Relaxed structures: AuFeOSe

In AuFeOSe, every Se atom was replaced by S or Te. Each began in the structure of AuFeOSe, and the atoms and the lattice relaxed within its symmetry.

AuFeOS (Cmme), held on the lattice of AuFeOSe, spin-polarized, relaxed in PBE:
{"group": "Cmme", "cell": {"a": 5.575, "b": 5.588, "c": 8.696}, "sites": [["Au", "4b", 0.25, 0, 0.5], ["Fe", "4a", 0.25, 0, 0], ["O", "4g", 0, 0.25, 0.0485], ["S", "4g", 0, 0.25, 0.7029]]}
